Relaxed structures: FeSi2

The amount of Cd in FeSi2 was varied, by putting it in place of one Si atom (site 2 of 2) in cells of 48 and 24 atoms. In each cell the atoms and the lattice relaxed.

FeSi2 (Cmce), relaxed in PBE0:
{"group": "Cmce", "cell": {"a": 9.77, "b": 7.647, "c": 7.724}, "sites": [["Fe", "8d", 0.2159, 0, 0], ["Fe", "8f", 0, 0.1929, 0.1847], ["Si", "16g", 0.127, 0.044, 0.7271], ["Si", "16g", 0.1284, 0.2267, 0.4493]]}

Cd substituting for Si (site 2 of 2) in FeSi2 (Cmce), 3.12% Cd, spin-polarized, relaxed in r2SCAN:
48
Lattice="-0.0052 7.7598 0.0049 -9.8828 0.0066 0.0035 4.9413 -3.8783 7.7928" pbc="T T T"
Fe -7.738 0.009 0.009
Fe -2.807 3.878 0.007
Si -3.679 1.754 0.348
Si -6.221 1.779 0.393
Si -8.626 5.635 0.376
Si -1.278 5.637 0.385
Fe -5.024 5.4 1.404
Fe 0.02 1.49 1.461
Si -3.682 -0.28 1.742
Si -1.238 3.512 1.749
Si -6.199 -0.33 1.782
Si -8.635 3.541 1.77
Si -1.248 -0.349 2.107
Si 1.251 -0.35 2.123
Si -3.71 3.478 2.084
Si -6.211 3.563 2.128
Fe -4.947 1.523 2.43
Fe -0.009 5.374 2.431
Si -1.2 1.723 3.487
Si 1.276 1.756 3.515
Si -6.279 5.649 3.543
Cd -3.661 5.582 3.524
Fe -7.104 0.014 3.909
Fe -2.722 0.112 3.879
Fe -1.956 3.793 3.938
Fe 2.123 3.875 3.897
Si 1.267 -1.756 4.284
Si -1.202 -1.713 4.304
Si -6.216 2.133 4.284
Si -3.678 2.131 4.284
Fe 0 2.384 5.373
Fe -5.063 -1.483 5.476
Si -1.255 0.366 5.678
Si 1.246 0.358 5.675
Si -6.208 4.228 5.676
Si -3.704 4.215 5.737
Si -3.705 0.323 5.995
Si 3.674 0.366 6.04
Si 1.251 4.212 6.022
Si -1.232 4.241 6.072
Fe 0.004 -1.49 6.331
Fe -4.952 2.389 6.331
Si 3.658 -1.764 7.424
Si -3.69 -1.738 7.422
Si -1.292 2.133 7.399
Si 1.25 2.128 7.422
Fe -2.162 0.006 7.785
Fe 2.788 3.876 7.791

Cd substituting for Si (site 2 of 2) in FeSi2 (Cmce), 3.12% Cd, spin-polarized, relaxed in PBEsol (doubtful):
48
Lattice="-0.003 7.7489 -0.0088 -9.8622 0.0038 0.0041 4.9294 -3.8851 7.7795" pbc="T T T"
Fe -7.732 0.007 0.011
Fe -2.812 3.871 0.001
Si -6.208 1.764 0.382
Si -3.673 1.75 0.355
Si -8.603 5.621 0.366
Si -1.273 5.625 0.386
Fe -5.011 5.379 1.372
Fe 0.02 1.487 1.461
Si -3.679 -0.294 1.737
Si -6.181 -0.348 1.771
Si -8.615 3.526 1.758
Si -1.245 3.524 1.763
Si 1.249 -0.354 2.122
Si -1.238 -0.346 2.115
Si -6.189 3.545 2.115
Si -3.697 3.481 2.09
Fe -4.935 1.509 2.419
Fe 0.008 5.358 2.415
Si 1.282 1.747 3.502
Si -1.201 1.75 3.489
Si -6.258 5.629 3.517
Cd -3.67 5.601 3.494
Fe -7.078 0.002 3.898
Fe -2.714 0.119 3.869
Fe -2.022 3.781 3.918
Fe 2.122 3.864 3.879
Si -1.212 -1.752 4.285
Si 1.268 -1.761 4.281
Si -6.196 2.121 4.271
Si -3.659 2.135 4.28
Fe 0.018 2.373 5.359
Fe -5.054 -1.49 5.473
Si -1.245 0.348 5.655
Si 1.243 0.345 5.655
Si -6.187 4.213 5.656
Si -3.684 4.18 5.695
Si -3.699 0.314 5.979
Si 3.667 0.361 6.03
Si -1.236 4.209 6.023
Si 1.251 4.202 6.002
Fe 0.002 -1.501 6.312
Fe -4.951 2.373 6.32
Si -3.684 -1.755 7.4
Si 3.645 -1.768 7.422
Si -1.291 2.118 7.369
Si 1.253 2.113 7.395
Fe -2.149 -0.011 7.762
Fe 2.792 3.855 7.767

Cd substituting for Si (site 2 of 2) in FeSi2 (Cmce), 6.25% Cd, spin-polarized, relaxed in r2SCAN:
24
Lattice="4.9577 -3.9244 0.0087 4.9506 3.9152 -0.0003 0.0068 -0.009 7.8493" pbc="T T T"
Fe 2.138 0.014 0.02
Fe 7.735 0.001 0.007
Si 6.21 1.766 0.348
Si 3.656 1.795 0.391
Fe 4.882 -2.488 1.337
Si 3.714 -0.366 1.76
Si 6.213 -0.289 1.765
Si 1.248 -0.436 2.117
Si 8.638 -0.38 2.153
Fe 4.941 1.511 2.447
Cd 6.244 -2.21 3.512
Si 3.696 -2.191 3.565
Fe 7.17 0.086 3.93
Fe 2.997 -0.103 3.971
Si 6.241 2.134 4.315
Si 3.733 2.169 4.351
Fe 4.865 -1.5 5.53
Si 8.655 0.351 5.734
Si 1.259 0.346 5.763
Si 6.21 0.315 6.041
Si 3.717 0.375 6.12
Fe 4.959 2.414 6.379
Si 3.635 -1.767 7.432
Si 6.218 -1.755 7.455

Cd substituting for Si (site 2 of 2) in FeSi2 (Cmce), 6.25% Cd, spin-polarized, relaxed in PBEsol (doubtful):
24
Lattice="4.9698 -3.9034 0.004 4.9638 3.8958 -0.0147 -0.0083 -0.0188 7.8016" pbc="T T T"
Fe 2.134 0.002 0.011
Si 6.227 1.746 0.329
Si 3.678 1.767 0.38
Fe 4.9 -2.393 1.38
Si 6.227 -0.309 1.729
Si 3.712 -0.356 1.772
Si 1.245 -0.406 2.095
Si 8.678 -0.346 2.102
Fe 4.977 1.505 2.409
Cd 6.259 -2.176 3.51
Si 3.693 -2.141 3.513
Fe 2.92 -0.1 3.943
Fe 7.192 0.102 3.866
Si 3.755 2.131 4.285
Si 6.257 2.133 4.284
Fe 4.852 -1.521 5.5
Si 1.249 0.304 5.718
Si 8.67 0.325 5.669
Si 6.21 0.289 5.981
Si 3.706 0.351 6.061
Fe 4.95 2.375 6.324
Si 3.635 -1.782 7.427
Si 6.217 -1.779 7.43
Fe 7.76 -0.038 7.774
